Relaxed structures: HfSnS2Se2

Biaxial strain was applied to HfSnS2Se2 in the (0001) plane. Positive strain is tensile. Indices refer to the conventional cell of the ordered crystal (P-3m1). The atoms and the rest of the lattice relaxed, so that the only stress is the imposed one.

HfSnS2Se2 (P-3m1), relaxed in r2SCAN+D3(BJ) (VASP):
{"group": "P-3m1", "cell": {"a": 3.703, "c": 12.097}, "sites": [["Hf", "1a", 0, 0, 0], ["S", "2d", "1/3", "2/3", 0.6196], ["Se", "2d", "1/3", "2/3", 0.1299], ["Sn", "1b", 0, 0, 0.5]]}

HfSnS2Se2 (P-3m1), relaxed in LDA (GPAW):
{"group": "P-3m1", "cell": {"a": 3.644, "c": 11.644}, "sites": [["Hf", "1a", 0, 0, 0], ["S", "2d", "1/3", "2/3", 0.6255], ["Se", "2d", "1/3", "2/3", 0.1359], ["Sn", "1b", 0, 0, 0.5]]}

HfSnS2Se2 (P-3m1), -0.5% biaxial strain in the (0001) plane, relaxed in r2SCAN+D3(BJ) (VASP):
{"group": "P-3m1", "cell": {"a": 3.685, "c": 12.133}, "sites": [["Hf", "1a", 0, 0, 0], ["S", "2d", "1/3", "2/3", 0.6198], ["Se", "2d", "1/3", "2/3", 0.1301], ["Sn", "1b", 0, 0, 0.5]]}

HfSnS2Se2 (P-3m1), -0.5% biaxial strain in the (0001) plane, relaxed in rev-vdW-DF2 (VASP):
{"group": "P-3m1", "cell": {"a": 3.695, "c": 12.022}, "sites": [["Hf", "1a", 0, 0, 0], ["S", "2d", "1/3", "2/3", 0.6233], ["Se", "2d", "1/3", "2/3", 0.1329], ["Sn", "1b", 0, 0, 0.5]]}

HfSnS2Se2 (P-3m1), -0.5% biaxial strain in the (0001) plane, relaxed in LDA (GPAW):
{"group": "P-3m1", "cell": {"a": 3.626, "c": 11.683}, "sites": [["Hf", "1a", 0, 0, 0], ["S", "2d", "1/3", "2/3", 0.6257], ["Se", "2d", "1/3", "2/3", 0.1362], ["Sn", "1b", 0, 0, 0.5]]}

HfSnS2Se2 (P-3m1), -1% biaxial strain in the (0001) plane, relaxed in r2SCAN+D3(BJ) (VASP):
{"group": "P-3m1", "cell": {"a": 3.666, "c": 12.168}, "sites": [["Hf", "1a", 0, 0, 0], ["S", "2d", "1/3", "2/3", 0.62], ["Se", "2d", "1/3", "2/3", 0.1304], ["Sn", "1b", 0, 0, 0.5]]}

HfSnS2Se2 (P-3m1), -1% biaxial strain in the (0001) plane, relaxed in rev-vdW-DF2 (VASP):
{"group": "P-3m1", "cell": {"a": 3.677, "c": 12.063}, "sites": [["Hf", "1a", 0, 0, 0], ["S", "2d", "1/3", "2/3", 0.6234], ["Se", "2d", "1/3", "2/3", 0.1332], ["Sn", "1b", 0, 0, 0.5]]}

HfSnS2Se2 (P-3m1), -1% biaxial strain in the (0001) plane, relaxed in LDA (GPAW):
{"group": "P-3m1", "cell": {"a": 3.608, "c": 11.72}, "sites": [["Hf", "1a", 0, 0, 0], ["S", "2d", "1/3", "2/3", 0.6258], ["Se", "2d", "1/3", "2/3", 0.1364], ["Sn", "1b", 0, 0, 0.5]]}

HfSnS2Se2 (P-3m1), -1.5% biaxial strain in the (0001) plane, relaxed in r2SCAN+D3(BJ) (VASP):
{"group": "P-3m1", "cell": {"a": 3.648, "c": 12.203}, "sites": [["Hf", "1a", 0, 0, 0], ["S", "2d", "1/3", "2/3", 0.6201], ["Se", "2d", "1/3", "2/3", 0.1306], ["Sn", "1b", 0, 0, 0.5]]}

HfSnS2Se2 (P-3m1), -1.5% biaxial strain in the (0001) plane, relaxed in rev-vdW-DF2 (VASP):
{"group": "P-3m1", "cell": {"a": 3.658, "c": 12.103}, "sites": [["Hf", "1a", 0, 0, 0], ["S", "2d", "1/3", "2/3", 0.6236], ["Se", "2d", "1/3", "2/3", 0.1336], ["Sn", "1b", 0, 0, 0.5]]}

HfSnS2Se2 (P-3m1), -1.5% biaxial strain in the (0001) plane, relaxed in LDA (GPAW):
{"group": "P-3m1", "cell": {"a": 3.589, "c": 11.759}, "sites": [["Hf", "1a", 0, 0, 0], ["S", "2d", "1/3", "2/3", 0.626], ["Se", "2d", "1/3", "2/3", 0.1367], ["Sn", "1b", 0, 0, 0.5]]}

HfSnS2Se2 (P-3m1), -1.5% biaxial strain in the (0001) plane, other dimensions held, relaxed in r2SCAN+D3(BJ) (VASP):
{"group": "P-3m1", "cell": {"a": 3.648, "c": 12.097}, "sites": [["Hf", "1a", 0, 0, 0], ["S", "2d", "1/3", "2/3", 0.6211], ["Se", "2d", "1/3", "2/3", 0.1317], ["Sn", "1b", 0, 0, 0.5]]}

HfSnS2Se2 (P-3m1), -1.5% biaxial strain in the (0001) plane, other dimensions held, relaxed in rev-vdW-DF2 (VASP):
{"group": "P-3m1", "cell": {"a": 3.658, "c": 11.982}, "sites": [["Hf", "1a", 0, 0, 0], ["S", "2d", "1/3", "2/3", 0.6247], ["Se", "2d", "1/3", "2/3", 0.1348], ["Sn", "1b", 0, 0, 0.5]]}

HfSnS2Se2 (P-3m1), -1.5% biaxial strain in the (0001) plane, other dimensions held, relaxed in LDA (GPAW):
{"group": "P-3m1", "cell": {"a": 3.589, "c": 11.644}, "sites": [["Hf", "1a", 0, 0, 0], ["S", "2d", "1/3", "2/3", 0.6271], ["Se", "2d", "1/3", "2/3", 0.1379], ["Sn", "1b", 0, 0, 0.5]]}
